Relaxed structures: CuAlSe2

The crystal structure of CuAlSe2 was changed from I-42d to R3m, P42/m or P-4m2. The composition was held, and the atoms and the lattice relaxed within each structure's symmetry.

CuAlSe2 (I-42d), relaxed in r2SCAN+D3(BJ) (our DFT code):
{"group": "I-42d", "cell": {"a": 5.563, "c": 10.991}, "sites": [["Al", "4b", 0, 0, 0.5], ["Cu", "4a", 0, 0, 0], ["Se", "8d", 0.2481, 0.75, 0.625]]}

CuAlSe2 (I-42d), relaxed in rVV10 (our DFT code):
{"group": "I-42d", "cell": {"a": 5.675, "c": 11.201}, "sites": [["Al", "4b", 0, 0, 0.5], ["Cu", "4a", 0, 0, 0], ["Se", "8d", 0.2476, 0.75, 0.625]]}

CuAlSe2 (R3m), relaxed in r2SCAN+D3(BJ) (our DFT code):
{"group": "R3m", "cell": {"a": 3.953, "c": 19.012}, "sites": [["Al", "3a", 0, 0, 0.4795], ["Cu", "3a", 0, 0, 0.9989], ["Se", "3a", 0, 0, 0.3591], ["Se", "3a", 0, 0, 0.8662]]}

CuAlSe2 (R3m), relaxed in rVV10 (our DFT code):
{"group": "R3m", "cell": {"a": 4.039, "c": 19.428}, "sites": [["Al", "3a", 0, 0, 0.4794], ["Cu", "3a", 0, 0, 0.9996], ["Se", "3a", 0, 0, 0.3589], ["Se", "3a", 0, 0, 0.8658]]}

CuAlSe2 (R3m), relaxed in r2SCAN+D3(BJ)-ATM (our DFT code):
{"group": "R3m", "cell": {"a": 3.959, "c": 19.046}, "sites": [["Al", "3a", 0, 0, 0.5206], ["Cu", "3a", 0, 0, 0.001], ["Se", "3a", 0, 0, 0.1339], ["Se", "3a", 0, 0, 0.6409]]}

CuAlSe2 (R3m), relaxed in LDA (SIESTA):
{"group": "R3m", "cell": {"a": 3.962, "c": 18.89}, "sites": [["Al", "3a", 0, 0, 0.4797], ["Cu", "3a", 0, 0, 0.999], ["Se", "3a", 0, 0, 0.3578], ["Se", "3a", 0, 0, 0.8672]]}

CuAlSe2 (P42/m), relaxed in r2SCAN+D3(BJ) (our DFT code):
{"group": "P4_2/m", "cell": {"a": 5.716, "c": 6.085}, "sites": [["Al", "2e", 0, 0, 0.25], ["Cu", "2c", 0, 0.5, 0], ["Se", "4j", 0.2016, 0.7404, 0.5]]}

CuAlSe2 (P42/m), relaxed in rVV10 (our DFT code):
{"group": "P4_2/m", "cell": {"a": 5.788, "c": 6.239}, "sites": [["Al", "2e", 0, 0, 0.25], ["Cu", "2c", 0, 0.5, 0], ["Se", "4j", 0.2004, 0.74, 0.5]]}

CuAlSe2 (P42/m), relaxed in r2SCAN+D3(BJ)-ATM (our DFT code):
{"group": "P4_2/m", "cell": {"a": 5.742, "c": 6.103}, "sites": [["Al", "2e", 0, 0, 0.25], ["Cu", "2c", 0, 0.5, 0], ["Se", "4j", 0.2017, 0.7426, 0.5]]}

CuAlSe2 (P42/m), relaxed in LDA (SIESTA):
{"group": "P4_2/m", "cell": {"a": 5.577, "c": 6.005}, "sites": [["Al", "2e", 0, 0, 0.25], ["Cu", "2c", 0, 0.5, 0], ["Se", "4j", 0.2002, 0.7235, 0.5]]}

CuAlSe2 (P-4m2), relaxed in r2SCAN+D3(BJ) (our DFT code):
{"group": "P-4m2", "cell": {"a": 3.862, "c": 5.656}, "sites": [["Al", "1b", 0.5, 0.5, 0], ["Cu", "1a", 0, 0, 0], ["Se", "2g", 0, 0.5, 0.2679]]}

CuAlSe2 (P-4m2), relaxed in rVV10 (our DFT code):
{"group": "P-4m2", "cell": {"a": 3.924, "c": 5.683}, "sites": [["Al", "1b", 0.5, 0.5, 0], ["Cu", "1a", 0, 0, 0], ["Se", "2g", 0, 0.5, 0.2739]]}

CuAlSe2 (P-4m2), relaxed in r2SCAN+D3(BJ)-ATM (our DFT code):
{"group": "P-4m2", "cell": {"a": 3.867, "c": 5.728}, "sites": [["Al", "1b", 0.5, 0.5, 0], ["Cu", "1a", 0, 0, 0], ["Se", "2g", 0, 0.5, 0.2647]]}

CuAlSe2 (P-4m2), relaxed in LDA (SIESTA):
{"group": "P-4m2", "cell": {"a": 3.832, "c": 5.506}, "sites": [["Al", "1b", 0.5, 0.5, 0], ["Cu", "1a", 0, 0, 0], ["Se", "2g", 0, 0.5, 0.2816]]}
